Computed properties of ZrNbI6 (P-31m)

This crystal was built from ZrVI6 (P-31m) by replacing V by Nb.

Method
Structure relaxed by r2SCAN+D3(BJ) in the program VASP. Also run on that structure: mTASK (VASP). Relaxed separately: rev-vdW-DF2 (VASP).

Computing times, on virtual CPUs of a shared Intel Xeon server
Method | k-points | One run
r2SCAN+D3(BJ) (VASP) | 6×6×6 | not given
r2SCAN+D3(BJ) (GPAW) | 6×6×6 | 9.6 min on 8 CPUs
rev-vdW-DF2 (VASP) | 6×6×6 | not given
r2SCAN+rVV10 (VASP) | 6×6×6 | not given
mTASK (VASP) | 6×6×6 | not given
PBEsol+DMFT (w2dynamics) | 6×6×6 | not given
One run is the wall time to compute the 8-atom cell from scratch, at fixed geometry with those k-points, plus any analysis of its bands, orbitals and charges, which differs between methods. DMFT's k-points and times are for primitive cells, which can have fewer atoms, and one run covers its bands and all the iterations of its loop.

The formation energy's elemental references include the I2 molecule. mTASK is a more strongly nonlocal form of the meta-GGA TASK, made for the gaps of low-dimensional materials. The density of states is a broadened average over interpolated bands, and can be 20% or more from the value at the Fermi level itself. A review of the runs doubts the band gap, density of states and formation energy from rev-vdW-DF2 (VASP), r2SCAN+D3(BJ) (VASP), r2SCAN+rVV10 (VASP) and mTASK (VASP), as a missing or small moment may come from starting with too little spin, or none. A review of the runs doubts the band gap from PBEsol+DMFT (w2dynamics), as the result may owe much to the strain of another method's geometry.

Structure
The crystal is trigonal (P-31m). Its primitive cell in POSCAR format:
ZrNbI6
1.0
7.2777 0 0
-3.6389 6.3027 0
0 0 6.3575
Nb Zr I
1 1 6
Direct
0 0 0.5
0 0 0
0.3285 0 0.2557
0.6715 0 0.7443
0 0.3285 0.2557
0 0.6715 0.7443
0.6715 0.6715 0.2557
0.3285 0.3285 0.7443

Properties
Property | r2SCAN+D3(BJ) | rev-vdW-DF2 | mTASK
Formation energy (eV/atom) | −1.086 | −1.032 | n/a
Volume per atom (Å³) | 36.45 | 35.55 | n/a
Density of states at E_F (states/eV per atom) | 0.93 | 0.91 | 1.04

It has no band gap in r2SCAN+D3(BJ), and the states at the Fermi level are mainly Nb d. The hybrid HSE06+D3(BJ) in the program VASP has no result, as it failed a test of convergence. Dynamical mean-field theory (PBEsol+DMFT in w2dynamics; U = 3.1 eV and J = 0.48 eV on Nb d; a static U of 3 eV on I p) describes the paramagnet at 600 K. Such results depend on U and J, and some true Mott insulators stay metals. The paramagnet is a metal whose quasiparticles are damped, so its mass enhancement is rough. It has a mass enhancement of 2.6 and unscreened d moments of up to 1.5 μB.